Relaxed structures: TaWMo2S8

One point defect at a time was put into TaWMo2S8: S-on-Mo antisite (site 2 of 2); Ta interstitial. The perfect cell has 24 atoms. Its lattice was held, and the atoms relaxed.

TaWMo2S8 (Pmm2), relaxed in PBE+D3(BJ) (VASP):
{"group": "Pmm2", "cell": {"a": 3.192, "b": 11.964, "c": 5.532}, "sites": [["Mo", "1c", 0.5, 0, 0.6675], ["Mo", "1d", 0.5, 0.5, 0.3341], ["S", "2g", 0, 0.1298, 0.8334], ["S", "2g", 0, 0.3695, 0.1709], ["S", "2h", 0.5, 0.1298, 0.3331], ["S", "2h", 0.5, 0.3678, 0.663], ["Ta", "1b", 0, 0.5, 0.832], ["W", "1a", 0, 0, 0.1656]]}

A neutral S-on-Mo antisite (site 2 of 2) in TaWMo2S8 (Pmm2), 24-atom cell, relaxed in PBE+D3(BJ) (VASP):
{"group": "Amm2", "cell": {"a": 11.964, "b": 6.385, "c": 11.065}, "sites": [["Mo", "2a", 0, 0, 0.6698], ["Mo", "2b", 0.5, 0, 0.3348], ["Mo", "2b", 0.5, 0, 0.835], ["S", "2a", 0, 0, 0.1021], ["S", "4c", 0.1294, 0, 0.8363], ["S", "4c", 0.1294, 0, 0.3402], ["S", "4c", 0.3678, 0, 0.1707], ["S", "4c", 0.3679, 0, 0.6702], ["S", "8f", 0.1309, 0.2416, 0.5869], ["S", "8f", 0.3693, 0.25, 0.9163], ["Ta", "4e", 0.5, 0.2492, 0.0856], ["W", "4d", 0, 0.2415, 0.4199]]}

A neutral Ta interstitial in TaWMo2S8 (Pmm2), 24-atom cell, relaxed in PBE+D3(BJ) (VASP):
25
Lattice="-6.3847 0 0 3.1923 0 5.5323 0 11.9643 0" pbc="T T T"
S -3.959 1.634 0.436
S -0.766 1.622 0.446
S -3.959 10.453 0.442
S -0.766 10.467 0.444
Mo -5.535 0.067 1.345
Mo -2.382 0.067 1.345
Ta -5.586 6.165 1.378
Ta -2.331 6.165 1.378
S -0.766 4.532 2.303
S -3.959 4.577 2.266
S -3.959 7.769 2.277
S -0.766 7.755 2.322
S -2.354 1.612 3.203
S 0.822 1.612 3.203
S -2.359 10.47 3.205
S 0.826 10.47 3.205
W -3.959 0.028 4.134
Mo -3.959 3.121 4.129
Mo -0.766 6.129 4.111
Ta -3.959 6.2 4.13
W -0.766 0.06 4.157
S -2.331 7.744 5.045
S 0.798 7.744 5.045
S -2.346 4.581 5.061
S 0.813 4.581 5.061
